Relaxed structures: InAuNiSn

Films of InAuNiSn with (11-20) faces were cut to different thicknesses. Each has the bulk's composition, and bare surfaces. The in-plane lattice was held at the bulk's, and all atoms relaxed.

The (11-20) surface of InAuNiSn (P3m1), 4.2 Å film, relaxed in PBE (VASP):
8
Lattice="5.2924 0 0 0 7.2809 0 0 0 15.1019" pbc="T T F"
In 4.271 1.798 5.969
Sn 1.054 5.481 6.099
Au 2.655 3.641 7.525
Ni 5.251 3.641 7.528
Au 2.655 0 7.577
Ni 5.251 0.001 7.574
Sn 1.054 1.841 9.003
In 4.271 5.439 9.132

The (11-20) surface of InAuNiSn (P3m1), 6.3 Å film, relaxed in PBE (VASP):
12
Lattice="5.2924 0 0 0 7.2809 0 0 0 17.2038" pbc="T T F"
In 4.144 1.256 6.494
Sn 1.096 6.013 6.518
Ni 0.022 3.649 6.608
Au 2.68 3.654 6.574
Sn 1.081 2.412 8.602
In 4.187 4.887 8.602
Ni 0.015 7.272 8.602
Au 2.649 7.252 8.602
Ni 0.022 3.649 10.596
Au 2.68 3.654 10.63
In 4.144 1.256 10.71
Sn 1.096 6.013 10.686

The (11-20) surface of InAuNiSn (P3m1), 8.4 Å film, relaxed in PBE (VASP):
16
Lattice="5.2924 0 0 0 7.2809 0 0 0 19.3057" pbc="T T F"
In 4.178 1.302 6.513
Sn 1.011 5.985 6.46
Au 2.677 3.697 6.581
Ni 0.024 3.654 6.666
Au 2.653 7.235 8.515
Ni 0.031 7.263 8.534
Sn 1.134 2.411 8.648
In 4.17 4.857 8.697
In 4.17 1.216 10.609
Sn 1.134 6.051 10.658
Ni 0.031 3.623 10.772
Au 2.653 3.595 10.791
Ni 0.024 0.013 12.64
Au 2.677 0.056 12.725
Sn 1.011 2.345 12.846
In 4.178 4.943 12.792
